Relaxed structures: Cu2ZnGeSe4

In Cu2ZnGeSe4, one Cu atom in 8 was replaced by Hf or Re. All runs used one cell of 32 atoms, in which the atoms and the lattice relaxed.

Cu2ZnGeSe4 (I-42m), relaxed in BEEF-vdW (VASP):
{"group": "I-42m", "cell": {"a": 5.703, "c": 11.414}, "sites": [["Cu", "4d", 0, 0.5, 0.25], ["Ge", "2b", 0, 0, 0.5], ["Se", "8i", 0.2449, 0.2449, 0.629], ["Zn", "2a", 0, 0, 0]]}

Hf substituting for Cu in Cu2ZnGeSe4 (I-42m), 1 in 8, relaxed in r2SCAN (VASP):
{"group": "I-4", "cell": {"a": 7.993, "c": 22.85}, "sites": [["Cu", "2a", 0, 0, 0], ["Cu", "2b", 0, 0, 0.5], ["Cu", "2c", 0, 0.5, 0.25], ["Cu", "4e", 0, 0, 0.2576], ["Cu", "4f", 0, 0.5, 0.5025], ["Ge", "8g", 0.2448, 0.7454, 0.1218], ["Hf", "2d", 0, 0.5, 0.75], ["Se", "8g", 0.0009, 0.255, 0.3113], ["Se", "8g", 0.0012, 0.7522, 0.5592], ["Se", "8g", 0.0035, 0.2524, 0.0571], ["Se", "8g", 0.0119, 0.7621, 0.8115], ["Zn", "8g", 0.2334, 0.7505, 0.3797]]}

Hf substituting for Cu in Cu2ZnGeSe4 (I-42m), 1 in 8, relaxed in PBEsol (VASP):
{"group": "I-4", "cell": {"a": 7.961, "c": 22.622}, "sites": [["Cu", "2a", 0, 0, 0], ["Cu", "2b", 0, 0, 0.5], ["Cu", "2c", 0, 0.5, 0.25], ["Cu", "4e", 0, 0, 0.2576], ["Cu", "4f", 0, 0.5, 0.5021], ["Ge", "8g", 0.2449, 0.2551, 0.3781], ["Hf", "2d", 0, 0.5, 0.75], ["Se", "8g", 0.0004, 0.7518, 0.5583], ["Se", "8g", 0.001, 0.7449, 0.3105], ["Se", "8g", 0.0046, 0.2521, 0.0564], ["Se", "8g", 0.0114, 0.7639, 0.8115], ["Zn", "8g", 0.2345, 0.7511, 0.3798]]}

Hf substituting for Cu in Cu2ZnGeSe4 (I-42m), 1 in 8, relaxed in BEEF-vdW (VASP):
{"group": "I-4", "cell": {"a": 8.19, "c": 23.241}, "sites": [["Cu", "2a", 0, 0, 0], ["Cu", "2b", 0, 0, 0.5], ["Cu", "2c", 0, 0.5, 0.25], ["Cu", "4e", 0, 0, 0.2596], ["Cu", "4f", 0, 0.5, 0.5012], ["Ge", "8g", 0.245, 0.253, 0.3781], ["Hf", "2d", 0, 0.5, 0.75], ["Se", "8g", 0.0003, 0.2486, 0.5585], ["Se", "8g", 0.0004, 0.7444, 0.3114], ["Se", "8g", 0.0031, 0.2511, 0.0576], ["Se", "8g", 0.012, 0.7592, 0.8107], ["Zn", "8g", 0.2321, 0.7509, 0.3804]]}

Re substituting for Cu in Cu2ZnGeSe4 (I-42m), 1 in 8, spin-polarized, relaxed in r2SCAN (VASP):
{"group": "I-4", "cell": {"a": 7.967, "c": 22.488}, "sites": [["Cu", "2a", 0, 0, 0], ["Cu", "2b", 0, 0, 0.5], ["Cu", "2c", 0, 0.5, 0.25], ["Cu", "4e", 0, 0, 0.2529], ["Cu", "4f", 0, 0.5, 0.501], ["Ge", "8g", 0.2448, 0.7512, 0.1234], ["Re", "2d", 0, 0.5, 0.75], ["Se", "8g", 0.0044, 0.7506, 0.5599], ["Se", "8g", 0.0048, 0.2505, 0.0591], ["Se", "8g", 0.0067, 0.2521, 0.3104], ["Se", "8g", 0.0101, 0.7498, 0.8078], ["Zn", "8g", 0.2355, 0.7546, 0.377]]}

Re substituting for Cu in Cu2ZnGeSe4 (I-42m), 1 in 8, spin-polarized, relaxed in PBEsol (VASP):
{"group": "I-4", "cell": {"a": 7.94, "c": 22.285}, "sites": [["Cu", "2a", 0, 0, 0], ["Cu", "2b", 0, 0, 0.5], ["Cu", "2c", 0, 0.5, 0.25], ["Cu", "4e", 0, 0, 0.2528], ["Cu", "4f", 0, 0.5, 0.5012], ["Ge", "8g", 0.2444, 0.7519, 0.1234], ["Re", "2d", 0, 0.5, 0.75], ["Se", "8g", 0.0036, 0.7507, 0.5591], ["Se", "8g", 0.0058, 0.2521, 0.3095], ["Se", "8g", 0.0062, 0.2507, 0.0581], ["Se", "8g", 0.0123, 0.7497, 0.8077], ["Zn", "8g", 0.234, 0.7547, 0.3774]]}

Re substituting for Cu in Cu2ZnGeSe4 (I-42m), 1 in 8, spin-polarized, relaxed in BEEF-vdW (VASP):
{"group": "I-4", "cell": {"a": 8.15, "c": 22.999}, "sites": [["Cu", "2a", 0, 0, 0], ["Cu", "2b", 0, 0, 0.5], ["Cu", "2c", 0, 0.5, 0.25], ["Cu", "4e", 0, 0, 0.255], ["Cu", "4f", 0, 0.5, 0.5013], ["Ge", "8g", 0.2457, 0.7523, 0.1235], ["Re", "2d", 0, 0.5, 0.75], ["Se", "8g", 0.0036, 0.751, 0.5594], ["Se", "8g", 0.0046, 0.2505, 0.059], ["Se", "8g", 0.0063, 0.253, 0.3107], ["Se", "8g", 0.0137, 0.7458, 0.8067], ["Zn", "8g", 0.2309, 0.7543, 0.3784]]}
